Computed properties of ZrMoWTiO8 (Pm)

This crystal was modelled from HfW2TiO8 (P2/m; itself made from TiO2 by substitution) by replacing 50% of the W by Mo in an ordered pattern, then replacing Hf by Zr.

How was it computed?
We optimised the atoms and lattice with plane-wave PBEsol in VASP, keeping the symmetry. For comparison we relaxed it with the machine-learned potential PET-OMat-S.

Computing times, on virtual CPUs of a shared server
Method | k-points | One run
PBEsol (VASP) | 6×10×3 | 2.7 min on 8 CPUs
PET-OMat-S | n/a | under 1 s on 1 CPU
One run is the wall time to compute the 12-atom cell from scratch, at fixed geometry with those k-points, plus any analysis of its bands, orbitals and charges, which differs between methods.

The density of states is a broadened average over interpolated bands, and can be 20% or more from the value at the Fermi level itself. PBEsol often misses the gap of magnetic compounds like this one. The spins were started parallel, and another order may lie lower.

Where are the atoms?
The crystal is monoclinic (Pm). Its primitive cell in POSCAR format:
ZrMoWTiO8
1.0
4.7891 0 0.0023
0 2.9802 0
-0.2382 0 9.6071
O Ti Zr Mo W
8 1 1 1 1
Direct
0.2889 0.5 0.3888
0.8111 0 0.3457
0.1975 0 0.6558
0.7071 0.5 0.6033
0.3022 0.5 0.9066
0.7906 0 0.8574
0.2099 0 0.1474
0.7047 0.5 0.0996
0.499 0 0.9934
0.4943 0 0.5035
0.0003 0.5 0.7604
0.9942 0.5 0.238

What does the calculation predict?
Property | Method and value
Formation energy (eV/atom) | PBEsol gives −2.542
Spin moment per atom (μB) | PBEsol gives 0.14
Volume per atom (Å³) | PBEsol gives 11.43, PET-OMat-S gives 12.26
Density of states within 0.4 eV of E_F (states/eV per atom) | PBEsol gives 0.50

It has no band gap in PBEsol, and the states at the Fermi level are mainly Mo d, W d and Ti d.

What is known of its stability?
At 0 K, PET-OMat-S finds it unstable, with imaginary vibration at the zone centre (down to 80i cm⁻¹).